Crystal record: Al4P3As (R-3m)

Al4P3As was derived from In4P3As (R-3m; itself made from InP by substitution) by replacing In by Al.

Method
Structure relaxed by PBEsol in the program VASP. Relaxed separately: the machine-learned potential SevenNet-0.

Computing times, on virtual CPUs of a shared server
Method | k-points | One run
PBEsol (VASP) | 12×12×12 | 3 min on 1 CPU
r2SCAN (VASP) | 12×12×12 | 3.2 min on 6 CPUs
SevenNet-0 | n/a | under 1 s on 1 CPU
One run is the wall time to compute the 8-atom cell from scratch, at fixed geometry with those k-points, plus any analysis of its bands, orbitals and charges, which differs between methods.

The density of states is a broadened average over interpolated bands, and can be 20% or more from the value at the Fermi level itself. The formation energy's elemental references include orthorhombic P.

Structure
The crystal is trigonal (R-3m). Its primitive cell in JSON:
{"lattice_angstrom": [[0.0, 1.7907, -3.1016], [0.0, -3.5814, 0.0], [-11.8846, 0.0, 2.0677]], "species": ["P", "P", "P", "As", "Al", "Al", "Al", "Al"], "fractional": [[0.4968, 0.2484, 0.7451], [0.0, 0.5, 0.5], [0.5032, 0.7516, 0.2549], [0.0, 0.0, 0.0], [0.241, 0.6205, 0.8615], [0.7468, 0.8734, 0.6202], [0.2532, 0.1266, 0.3798], [0.759, 0.3795, 0.1385]]}

Stability
At 0 K, SevenNet-0 finds no imaginary vibration in a supercell of 32 atoms.

Properties
Method | Formation energy (eV/atom) | Volume per atom (Å³) | Bulk modulus (GPa) | Density of states at E_F (states/eV per atom)
PBEsol | −0.336 | 16.50 | n/a | 0.29
SevenNet-0 | −0.390 | 16.70 | 114 | n/a

It has no band gap in PBEsol, and the states at the Fermi level are mainly P p and As p.